Relaxed structures: ZnInGeN3

In ZnInGeN3, one Ge atom in 6 was replaced by Al, Si or Ga. All runs used one cell of 36 atoms, in which the atoms and the lattice relaxed.

ZnInGeN3 (P21), relaxed in r2SCAN:
{"group": "P2_1", "cell": {"a": 5.725, "b": 5.317, "c": 5.733, "beta": 119.62}, "sites": [["Ge", "2a", 0.3432, 0.9875, 0.8373], ["In", "2a", 0.007, 0.9906, 0.182], ["N", "2a", 0.0239, 0.8969, 0.8245], ["N", "2a", 0.352, 0.8742, 0.5401], ["N", "2a", 0.3668, 0.344, 0.855], ["Zn", "2a", 0.3384, 0.4948, 0.5039]]}

ZnInGeN3 (P21), relaxed in PBEsol:
{"group": "P2_1", "cell": {"a": 5.711, "b": 5.319, "c": 5.719, "beta": 119.63}, "sites": [["Ge", "2a", 0.343, 0.9876, 0.3368], ["In", "2a", 0.0074, 0.9911, 0.6819], ["N", "2a", 0.022, 0.8963, 0.3234], ["N", "2a", 0.3531, 0.8728, 0.0389], ["N", "2a", 0.3656, 0.3449, 0.3531], ["Zn", "2a", 0.338, 0.4953, 0.0041]]}

Al substituting for Ge in ZnInGeN3 (P21), 1 in 6, relaxed in r2SCAN:
36
Lattice="-2.8406 5.32 -4.9499 5.7321 5.3218 -0.0273 2.8875 -5.3194 -4.9763" pbc="T T T"
Zn 0.985 -0.001 -8.248
N 0.83 1.977 -8.179
Ge 4.821 2.597 -8.249
N 4.79 4.489 -8.121
N 3.881 1.828 -6.805
N 3.866 7.138 -6.803
N 2.117 -0.677 -6.719
Ge 3.848 -0.066 -6.683
Zn 1.946 2.623 -6.668
N 2.116 4.633 -6.719
Ge 3.842 5.274 -6.678
Zn 1.936 -2.692 -6.644
N 4.681 -0.545 -5.094
N -1.054 4.769 -5.071
N 4.679 4.763 -5.094
In 1.05 -0.064 -4.982
In 6.783 -0.016 -5.024
In -1.004 2.604 -4.956
In 1.04 5.272 -5.008
In 4.722 -2.707 -4.927
N 1.099 2.109 -4.857
N 6.833 2.12 -4.904
In 4.756 2.603 -4.95
N 1.1 7.431 -4.86
Al 1.927 -2.719 -3.266
Zn 3.802 -0.032 -3.295
Ge 1.932 2.595 -3.268
Zn 3.833 5.293 -3.302
N 3.664 1.992 -3.233
N 1.902 4.493 -3.153
N 3.666 7.307 -3.248
N 1.902 -0.812 -3.141
N 0.985 1.847 -1.821
N 4.962 4.65 -1.767
Ge 0.965 -0.058 -1.724
Zn 4.818 2.632 -1.704

Al substituting for Ge in ZnInGeN3 (P21), 1 in 6, relaxed in PBEsol:
36
Lattice="-2.8342 5.321 -4.939 5.7175 5.3229 -0.0263 2.8797 -5.3208 -4.965" pbc="T T T"
Zn 0.979 0 -8.231
N 0.836 1.97 -8.154
Ge 4.81 2.597 -8.23
N 4.784 4.494 -8.108
N 3.863 1.833 -6.783
N 3.848 7.144 -6.782
N 2.1 -0.685 -6.708
Ge 3.834 -0.066 -6.666
Zn 1.942 2.626 -6.651
N 2.1 4.627 -6.708
Ge 3.828 5.275 -6.661
Zn 1.933 -2.691 -6.629
N 4.667 -0.549 -5.072
N -1.054 4.767 -5.051
N 4.665 4.761 -5.073
In 1.044 -0.061 -4.972
In 6.763 -0.014 -5.013
In 1.034 5.276 -4.997
In 4.711 -2.706 -4.914
N 1.097 2.107 -4.856
N 6.817 2.117 -4.9
In -1 2.607 -4.945
In 4.746 2.606 -4.936
N 1.097 7.43 -4.858
Al 1.925 -2.719 -3.26
Zn 3.792 -0.029 -3.289
Ge 1.93 2.595 -3.261
Zn 3.821 5.297 -3.295
N 3.665 1.986 -3.22
N 1.904 4.499 -3.151
N 3.666 7.302 -3.236
N 1.904 -0.808 -3.14
N 0.975 1.852 -1.811
N 4.938 4.644 -1.767
Ge 0.96 -0.058 -1.719
Zn 4.807 2.635 -1.698

Si substituting for Ge in ZnInGeN3 (P21), 1 in 6, relaxed in r2SCAN:
36
Lattice="-2.8399 5.2922 -4.949 5.711 5.2907 -0.0196 2.8772 -5.2958 -4.9745" pbc="T T T"
Zn 0.965 -0.005 -8.244
N 0.716 2.017 -8.185
Ge 4.797 2.58 -8.24
N 4.767 4.465 -8.124
N 3.907 7.141 -6.865
N 3.859 1.825 -6.793
N 2.102 -0.665 -6.72
Ge 3.83 -0.067 -6.679
Zn 1.916 2.614 -6.66
N 2.111 4.632 -6.72
Ge 3.836 5.244 -6.693
Zn 1.94 -2.681 -6.635
N 4.667 -0.545 -5.097
N -1.055 4.749 -5.064
N 4.661 4.758 -5.102
In 1.053 -0.074 -4.981
In 6.759 -0.031 -5.014
In 1.04 5.239 -5.001
In 4.694 -2.706 -4.936
In -1 2.588 -4.938
In 4.726 2.597 -4.937
N 1.092 2.086 -4.849
N 6.84 2.129 -4.79
N 1.081 7.394 -4.847
Si 1.918 -2.716 -3.268
Zn 3.8 -0.052 -3.3
Ge 1.923 2.575 -3.266
Zn 3.811 5.263 -3.297
N 3.646 1.963 -3.23
N 3.647 7.273 -3.225
N 1.878 -0.925 -3.135
N 1.889 4.465 -3.148
N 0.988 1.804 -1.827
N 4.934 4.625 -1.759
Ge 0.958 -0.091 -1.71
Zn 4.782 2.614 -1.704

Si substituting for Ge in ZnInGeN3 (P21), 1 in 6, relaxed in PBEsol:
36
Lattice="-2.833 5.2952 -4.9366 5.6966 5.2936 -0.0193 2.8702 -5.2991 -4.9623" pbc="T T T"
Zn 0.961 -0.002 -8.225
N 0.723 2.011 -8.159
Ge 4.787 2.581 -8.22
N 4.763 4.472 -8.11
N 3.841 1.83 -6.77
N 3.889 7.149 -6.842
N 2.087 -0.673 -6.708
Ge 3.817 -0.067 -6.662
N 2.095 4.626 -6.708
Ge 3.824 5.246 -6.675
Zn 1.937 -2.68 -6.616
Zn 1.913 2.618 -6.642
N 4.654 -0.549 -5.075
N 4.649 4.757 -5.079
In 1.049 -0.071 -4.971
In 6.74 -0.028 -5.004
N -1.054 4.749 -5.041
In 1.035 5.246 -4.99
In 4.684 -2.704 -4.922
In -0.996 2.593 -4.924
In 4.716 2.601 -4.923
N 1.09 2.084 -4.846
N 6.824 2.127 -4.788
N 1.079 7.395 -4.845
Si 1.916 -2.718 -3.261
Zn 3.787 -0.05 -3.293
Ge 1.921 2.577 -3.259
Zn 3.8 5.268 -3.29
N 3.646 1.957 -3.217
N 3.647 7.27 -3.212
N 1.881 -0.922 -3.133
N 1.891 4.472 -3.146
N 0.978 1.81 -1.816
N 4.912 4.621 -1.759
Ge 0.954 -0.091 -1.705
Zn 4.773 2.618 -1.698

Ga substituting for Ge in ZnInGeN3 (P21), 1 in 6, relaxed in r2SCAN:
36
Lattice="-2.8447 5.3334 -4.9587 5.733 5.3309 -0.0278 2.8931 -5.3335 -4.9867" pbc="T T T"
Zn 0.991 -0.021 -8.267
Ge 4.823 2.598 -8.263
N 0.875 1.957 -8.19
N 4.789 4.495 -8.137
N 3.884 1.826 -6.817
N 3.838 7.137 -6.78
Zn 1.943 -2.697 -6.666
N 2.121 -0.682 -6.73
Ge 3.852 -0.07 -6.697
Zn 1.955 2.63 -6.668
N 2.111 4.638 -6.731
Ge 3.84 5.27 -6.688
N 4.682 -0.552 -5.105
N -1.056 4.777 -5.088
N 4.679 4.765 -5.104
In 1.046 -0.054 -5.003
In 6.788 -0.034 -5.038
N 6.821 2.103 -4.951
In -1.007 2.613 -4.958
In 4.751 2.606 -4.96
In 1.038 5.285 -5.017
In 4.733 -2.714 -4.944
N 1.096 2.119 -4.865
N 1.098 7.447 -4.865
Ga 1.935 -2.72 -3.267
Zn 3.817 -0.021 -3.303
Ge 1.932 2.604 -3.275
Zn 3.835 5.303 -3.309
N 3.662 7.322 -3.252
N 1.911 -0.764 -3.157
N 3.665 2.003 -3.238
N 1.899 4.503 -3.159
N 0.985 1.856 -1.823
N 4.964 4.657 -1.775
Ge 0.963 -0.051 -1.724
Zn 4.81 2.637 -1.702

Ga substituting for Ge in ZnInGeN3 (P21), 1 in 6, relaxed in PBEsol:
36
Lattice="-2.8385 5.3333 -4.9473 5.7195 5.3318 -0.0262 2.8842 -5.3337 -4.974" pbc="T T T"
Zn 0.984 -0.019 -8.249
N 0.877 1.952 -8.164
Ge 4.812 2.599 -8.243
N 4.784 4.501 -8.122
N 3.865 1.832 -6.794
N 3.822 7.145 -6.759
N 2.104 -0.69 -6.718
Ge 3.838 -0.07 -6.678
Zn 1.951 2.633 -6.651
N 2.095 4.633 -6.719
Ge 3.827 5.273 -6.67
Zn 1.939 -2.695 -6.649
N 4.669 -0.556 -5.082
N -1.055 4.774 -5.066
N 4.666 4.764 -5.082
In 1.041 -0.051 -4.992
In 6.767 -0.031 -5.026
In 1.033 5.287 -5.005
In 4.72 -2.712 -4.929
N 1.094 2.117 -4.863
N 6.806 2.101 -4.943
In -1.003 2.615 -4.945
In 4.741 2.61 -4.946
N 1.095 7.444 -4.862
Ga 1.932 -2.719 -3.261
Zn 3.806 -0.018 -3.295
Ge 1.929 2.604 -3.267
Zn 3.822 5.306 -3.301
N 1.913 -0.762 -3.155
N 3.666 1.996 -3.224
N 1.902 4.508 -3.157
N 3.663 7.315 -3.238
N 0.975 1.86 -1.813
N 4.942 4.65 -1.774
Ge 0.957 -0.051 -1.719
Zn 4.799 2.64 -1.695
